Relaxed structures: Ni11SbGe4S16

A second Sb atom was put on Ni sites at different distances from the first, in Sb-doped Ni3GeS4. All runs used one cell of 32 atoms, in which the atoms and the lattice relaxed.

Ni11SbGe4S16 (I-4m2), relaxed in r2SCAN:
{"group": "I-4m2", "cell": {"a": 7.277, "c": 20.917}, "sites": [["Ge", "4e", 0, 0, 0.2457], ["Ge", "4f", 0, 0.5, 0.0019], ["Ni", "2b", 0, 0, 0.5], ["Ni", "2c", 0, 0.5, 0.25], ["Ni", "2d", 0, 0.5, 0.75], ["Ni", "16j", 0.2391, 0.2454, 0.3713], ["S", "8i", 0, 0.2373, 0.4354], ["S", "8i", 0, 0.2533, 0.6897], ["S", "8i", 0, 0.2641, 0.1848], ["S", "8i", 0, 0.2751, 0.9205], ["Sb", "2a", 0, 0, 0]]}

Ni11SbGe4S16 (I-4m2), relaxed in PBEsol:
{"group": "I-4m2", "cell": {"a": 7.227, "c": 20.825}, "sites": [["Ge", "4e", 0, 0, 0.2459], ["Ge", "4f", 0, 0.5, 0.003], ["Ni", "2b", 0, 0, 0.5], ["Ni", "2c", 0, 0.5, 0.25], ["Ni", "2d", 0, 0.5, 0.75], ["Ni", "16j", 0.2394, 0.246, 0.3713], ["S", "8i", 0, 0.2331, 0.4344], ["S", "8i", 0, 0.2566, 0.6889], ["S", "8i", 0, 0.2668, 0.1843], ["S", "8i", 0, 0.2743, 0.9201], ["Sb", "2a", 0, 0, 0]]}

Ni5SbGe2S8 (P1), close pair, relaxed in r2SCAN:
32
Lattice="5.0899 5.0887 -0.0042 -5.3201 5.322 0.2534 -0.3817 5.4685 10.557" pbc="T T T"
Ge -2.837 2.926 0.232
Ni 0.076 5.049 0.402
S 1.084 3.108 0.863
S -1.274 6.372 1.563
S 0.919 9.311 1.598
S 3.388 6.866 1.846
Sb 1.516 5.025 2.604
Ni -2.816 5.395 2.83
Ni -0.294 7.951 2.779
Ni -0.091 2.945 2.903
S -1.541 4.105 4.096
S -4.021 6.758 4.117
S -1.563 9.182 4.105
S 0.891 6.917 4.333
Ge -0.251 10.538 5.439
Ni 2.355 8.016 5.509
Ni -2.875 8.056 5.483
Ge -0.353 5.423 5.552
S -1.628 11.874 6.711
S -1.695 6.801 6.841
S -4.163 9.214 6.781
S 1.02 9.274 6.872
Ni -2.788 10.454 7.862
Ni -0.29 13.006 7.999
Ni -0.391 7.963 8.207
Ni 2.303 10.635 8.294
S 1.279 6.515 8.702
S 3.67 8.957 8.869
S -1.633 9.412 9.388
S 0.846 11.827 9.479
Sb -0.861 6.117 10.089
Ge -2.865 12.987 10.557

Ni5SbGe2S8 (P1), close pair, relaxed in PBEsol:
32
Lattice="5.0822 5.0485 -0.0083 -5.2309 5.1985 0.2455 -0.3327 5.3683 10.5612" pbc="T T T"
Ge -2.788 2.862 0.193
Ni 0.105 4.943 0.326
S 0.926 2.975 0.868
S -1.193 6.228 1.578
S 0.95 9.208 1.618
S 3.401 6.771 1.889
Sb 1.546 4.974 2.595
Ni -2.745 5.29 2.82
Ni -0.244 7.828 2.755
Ni -0.054 2.854 2.912
S -1.498 4.005 4.081
S -3.895 6.627 4.113
S -1.508 9.024 4.082
S 0.945 6.827 4.313
Ge -0.172 10.375 5.427
Ge -0.31 5.327 5.55
Ni -2.787 7.921 5.466
Ni 2.383 7.916 5.485
S -1.529 11.707 6.736
S -4.049 9.017 6.812
S -1.642 6.696 6.862
S 1.117 9.088 6.871
Ni -2.67 10.269 7.854
Ni -0.183 12.788 8.037
Ni -0.285 7.852 8.129
Ni 2.312 10.435 8.196
S 1.349 6.444 8.716
S 3.726 8.883 8.894
S -1.499 9.248 9.336
S 0.933 11.579 9.469
Sb -0.702 6.04 10.194
Ge -2.725 12.799 10.604

Ni5SbGe2S8 (P-42m), middle pair, relaxed in r2SCAN:
{"group": "P-42m", "cell": {"a": 5.175, "c": 10.917}, "sites": [["Ge", "1c", 0, 0, 0.5], ["Ge", "1d", 0.5, 0.5, 0], ["Ni", "1b", 0.5, 0.5, 0.5], ["Ni", "4m", 0, 0.5, 0.2694], ["S", "4n", 0.2583, 0.2583, 0.3811], ["S", "4n", 0.2682, 0.2682, 0.8368], ["Sb", "1a", 0, 0, 0]]}

Ni5SbGe2S8 (P-42m), middle pair, relaxed in PBEsol:
{"group": "P-42m", "cell": {"a": 5.131, "c": 10.878}, "sites": [["Ge", "1c", 0, 0, 0.5], ["Ge", "1d", 0.5, 0.5, 0], ["Ni", "1b", 0.5, 0.5, 0.5], ["Ni", "4m", 0, 0.5, 0.2689], ["S", "4n", 0.2613, 0.2613, 0.3795], ["S", "4n", 0.2678, 0.2678, 0.8363], ["Sb", "1a", 0, 0, 0]]}

Ni5SbGe2S8 (I-4m2), far pair, relaxed in r2SCAN:
{"group": "I-4m2", "cell": {"a": 7.42, "c": 20.929}, "sites": [["Ge", "4e", 0, 0, 0.2425], ["Ge", "4f", 0, 0.5, 0.5016], ["Ni", "2b", 0, 0, 0.5], ["Ni", "2c", 0, 0.5, 0.25], ["Ni", "16j", 0.237, 0.2556, 0.3749], ["S", "8i", 0, 0.2147, 0.6768], ["S", "8i", 0, 0.2433, 0.4395], ["S", "8i", 0, 0.2675, 0.1848], ["S", "8i", 0, 0.2719, 0.9201], ["Sb", "2a", 0, 0, 0], ["Sb", "2d", 0, 0.5, 0.75]]}

Ni5SbGe2S8 (I-4m2), far pair, relaxed in PBEsol:
{"group": "I-4m2", "cell": {"a": 7.362, "c": 20.862}, "sites": [["Ge", "4e", 0, 0, 0.2414], ["Ge", "4f", 0, 0.5, 0.5003], ["Ni", "2b", 0, 0, 0.5], ["Ni", "2c", 0, 0.5, 0.25], ["Ni", "16j", 0.2375, 0.2555, 0.3749], ["S", "8i", 0, 0.2152, 0.6762], ["S", "8i", 0, 0.2387, 0.4383], ["S", "8i", 0, 0.2709, 0.9197], ["S", "8i", 0, 0.2717, 0.1839], ["Sb", "2a", 0, 0, 0], ["Sb", "2d", 0, 0.5, 0.75]]}
